Relaxed structures: YInRu2O7

In YInRu2O7, every Ru atom was replaced by Ti, Mn or Pb. Each began in the structure of YInRu2O7, and the atoms and the lattice relaxed within its symmetry.

YInTi2O7 (Imma), unstable to distortion according to a learned potential, relaxed in PBEsol:
{"group": "Imma", "cell": {"a": 6.973, "b": 7.181, "c": 9.974}, "sites": [["In", "4d", 0.25, 0.25, 0.75], ["O", "4e", 0, 0.25, 0.3355], ["O", "4e", 0, 0.25, 0.6347], ["O", "4e", 0, 0.25, 0.9184], ["O", "16j", 0.2067, 0.0464, 0.1248], ["Ti", "4a", 0, 0, 0], ["Ti", "4c", 0.25, 0.25, 0.25], ["Y", "4b", 0, 0, 0.5]]}

YInTi2O7 (Imma), unstable to distortion according to a learned potential, relaxed in r2SCAN+rVV10:
{"group": "Imma", "cell": {"a": 6.996, "b": 7.157, "c": 9.988}, "sites": [["In", "4d", 0.25, 0.25, 0.75], ["O", "4e", 0, 0.25, 0.3349], ["O", "4e", 0, 0.25, 0.6361], ["O", "4e", 0, 0.25, 0.9199], ["O", "16j", 0.2064, 0.0451, 0.1253], ["Ti", "4a", 0, 0, 0], ["Ti", "4c", 0.25, 0.25, 0.25], ["Y", "4b", 0, 0, 0.5]]}

YInTi2O7 (Imma), unstable to distortion according to a learned potential, relaxed in HSE06:
{"group": "Imma", "cell": {"a": 6.984, "b": 7.166, "c": 9.982}, "sites": [["In", "4d", 0.25, 0.25, 0.75], ["O", "4e", 0, 0.25, 0.3341], ["O", "4e", 0, 0.25, 0.6361], ["O", "4e", 0, 0.25, 0.9199], ["O", "16j", 0.2059, 0.0464, 0.125], ["Ti", "4a", 0, 0, 0], ["Ti", "4c", 0.25, 0.25, 0.25], ["Y", "4b", 0, 0, 0.5]]}

YInMn2O7 (Imma), spin-polarized, relaxed in PBEsol:
{"group": "Imma", "cell": {"a": 6.87, "b": 6.975, "c": 9.763}, "sites": [["In", "4d", 0.25, 0.25, 0.75], ["Mn", "4a", 0, 0, 0], ["Mn", "4c", 0.25, 0.25, 0.25], ["O", "4e", 0, 0.25, 0.3315], ["O", "4e", 0, 0.25, 0.6339], ["O", "4e", 0, 0.25, 0.9228], ["O", "16j", 0.203, 0.0471, 0.1255], ["Y", "4b", 0, 0, 0.5]]}

YInMn2O7 (Imma), spin-polarized, relaxed in r2SCAN+rVV10:
{"group": "Imma", "cell": {"a": 6.882, "b": 6.97, "c": 9.777}, "sites": [["In", "4d", 0.25, 0.25, 0.75], ["Mn", "4a", 0, 0, 0], ["Mn", "4c", 0.25, 0.25, 0.25], ["O", "4e", 0, 0.25, 0.331], ["O", "4e", 0, 0.25, 0.6351], ["O", "4e", 0, 0.25, 0.9227], ["O", "16j", 0.2028, 0.0462, 0.1259], ["Y", "4b", 0, 0, 0.5]]}

YInMn2O7 (Imma), spin-polarized, relaxed in HSE06:
{"group": "Imma", "cell": {"a": 6.872, "b": 6.973, "c": 9.772}, "sites": [["In", "4d", 0.25, 0.25, 0.75], ["Mn", "4a", 0, 0, 0], ["Mn", "4c", 0.25, 0.25, 0.25], ["O", "4e", 0, 0.25, 0.3308], ["O", "4e", 0, 0.25, 0.6352], ["O", "4e", 0, 0.25, 0.9229], ["O", "16j", 0.2027, 0.0467, 0.1258], ["Y", "4b", 0, 0, 0.5]]}

YInPb2O7 (Imma), relaxed in PBEsol:
{"group": "Imma", "cell": {"a": 7.437, "b": 7.526, "c": 10.58}, "sites": [["In", "4d", 0.25, 0.25, 0.75], ["O", "4e", 0, 0.25, 0.354], ["O", "4e", 0, 0.25, 0.634], ["O", "4e", 0, 0.25, 0.9004], ["O", "16j", 0.2266, 0.0252, 0.125], ["Pb", "4a", 0, 0, 0], ["Pb", "4c", 0.25, 0.25, 0.25], ["Y", "4b", 0, 0, 0.5]]}

YInPb2O7 (Imma), relaxed in r2SCAN+rVV10:
{"group": "Imma", "cell": {"a": 7.425, "b": 7.502, "c": 10.56}, "sites": [["In", "4c", 0.25, 0.25, 0.25], ["O", "4e", 0, 0.25, 0.0977], ["O", "4e", 0, 0.25, 0.3645], ["O", "4e", 0, 0.25, 0.6471], ["O", "16j", 0.2249, 0.0254, 0.8745], ["Pb", "4a", 0, 0, 0], ["Pb", "4d", 0.25, 0.25, 0.75], ["Y", "4b", 0, 0, 0.5]]}

YInPb2O7 (Imma), relaxed in HSE06:
{"group": "Imma", "cell": {"a": 7.403, "b": 7.514, "c": 10.552}, "sites": [["In", "4c", 0.25, 0.25, 0.25], ["O", "4e", 0, 0.25, 0.0954], ["O", "4e", 0, 0.25, 0.3638], ["O", "4e", 0, 0.25, 0.6484], ["O", "16j", 0.2234, 0.0277, 0.8746], ["Pb", "4a", 0, 0, 0], ["Pb", "4d", 0.25, 0.25, 0.75], ["Y", "4b", 0, 0, 0.5]]}

YInPb2O7 (Imma), held on the lattice of YInRu2O7, relaxed in r2SCAN:
{"group": "Imma", "cell": {"a": 7.058, "b": 7.199, "c": 10.065}, "sites": [["In", "4d", 0.25, 0.25, 0.75], ["O", "4e", 0, 0.25, 0.3568], ["O", "4e", 0, 0.25, 0.6336], ["O", "4e", 0, 0.25, 0.8988], ["O", "16j", 0.2275, 0.0207, 0.1272], ["Pb", "4a", 0, 0, 0], ["Pb", "4c", 0.25, 0.25, 0.25], ["Y", "4b", 0, 0, 0.5]]}

YInPb2O7 (Imma), held on the lattice of YInRu2O7, relaxed in PBEsol:
{"group": "Imma", "cell": {"a": 6.987, "b": 7.204, "c": 10.008}, "sites": [["In", "4c", 0.25, 0.25, 0.25], ["O", "4e", 0, 0.25, 0.1024], ["O", "4e", 0, 0.25, 0.3681], ["O", "4e", 0, 0.25, 0.6402], ["O", "16j", 0.2293, 0.0194, 0.8724], ["Pb", "4a", 0, 0, 0], ["Pb", "4d", 0.25, 0.25, 0.75], ["Y", "4b", 0, 0, 0.5]]}

YInPb2O7 (Imma), held on the lattice of YInRu2O7, relaxed in r2SCAN+rVV10:
{"group": "Imma", "cell": {"a": 7.039, "b": 7.181, "c": 10.037}, "sites": [["In", "4d", 0.25, 0.25, 0.75], ["O", "4e", 0, 0.25, 0.3571], ["O", "4e", 0, 0.25, 0.6335], ["O", "4e", 0, 0.25, 0.8985], ["O", "16j", 0.2277, 0.0203, 0.1273], ["Pb", "4a", 0, 0, 0], ["Pb", "4c", 0.25, 0.25, 0.25], ["Y", "4b", 0, 0, 0.5]]}

YInPb2O7 (Imma), held on the lattice of YInRu2O7, relaxed in HSE06:
{"group": "Imma", "cell": {"a": 7.027, "b": 7.172, "c": 10.026}, "sites": [["In", "4d", 0.25, 0.25, 0.75], ["O", "4e", 0, 0.25, 0.3561], ["O", "4e", 0, 0.25, 0.6339], ["O", "4e", 0, 0.25, 0.9], ["O", "16j", 0.2267, 0.0218, 0.1271], ["Pb", "4a", 0, 0, 0], ["Pb", "4c", 0.25, 0.25, 0.25], ["Y", "4b", 0, 0, 0.5]]}
